Triclinic BaSiTe3 from first principles

The starting structure is a calculated one from the Alexandria database (agm003720449).

The geometry is from PBEsol (VASP, 520 eV cutoff) under symmetry constraints. Single-point runs followed with the hybrid HSE06 (PySCF). Values from the machine-learned potential PET-OMAD-S follow a separate relaxation.

Computing times, on virtual CPUs of a shared Intel Xeon server
Method | k-points | One run
PBEsol (VASP) | 5×4×3 | not given
r2SCAN (VASP) | 5×4×3 | not given
MS0 (VASP) | 5×4×3 | not given
HSEsol (VASP) | 3×2×2 | not given
HSE06 (PySCF) | 3×2×2 | 58 min on 1 CPU
PET-OMAD-S | n/a | under 1 s on 1 CPU
One run is the wall time to compute the 10-atom cell from scratch, at fixed geometry with those k-points, plus any analysis of its bands, orbitals and charges, which differs between methods.

The HSE06 k-mesh misses a band edge, which was reached by a step of 0.11 eV along the PBEsol bands. Spin-orbit coupling is left out of the properties listed below, though the crystal holds Te.

data_BaSiTe3
_symmetry_space_group_name_H-M 'P-1'
_symmetry_Int_Tables_number 2
_cell_length_a 5.678
_cell_length_b 7.778
_cell_length_c 8.022
_cell_angle_alpha 80.19
_cell_angle_beta 86.27
_cell_angle_gamma 88.79
loop_
_atom_site_label
_atom_site_fract_x
_atom_site_fract_y
_atom_site_fract_z
Si1 0.0004 0.3256 0.6543
Te1 0.2227 0.6122 0.6182
Te2 0.2379 0.7151 0.0709
Te3 0.271 0.0765 0.6265
Ba1 0.2333 0.1568 0.181

At 0 K, PET-OMAD-S finds a vibration that is very soft or unstable.

Property | Method and value
Band gap (eV) | PBEsol gives 0.85, HSE06 gives 1.43
Formation energy (eV/atom) | PBEsol gives −0.710, PET-OMAD-S gives −0.705
Volume per atom (Å³) | PBEsol gives 34.83, PET-OMAD-S gives 34.88
Bulk modulus (GPa) | PET-OMAD-S gives 15

In PBEsol the gap is nearly direct; the valence edge is mainly Te p; the conduction edge is mainly Te p and Si s. MS0 in the program VASP disagrees on the volume per atom, giving 38.71 Å³. r2SCAN in the program VASP disagrees on the volume per atom, giving 37.50 Å³.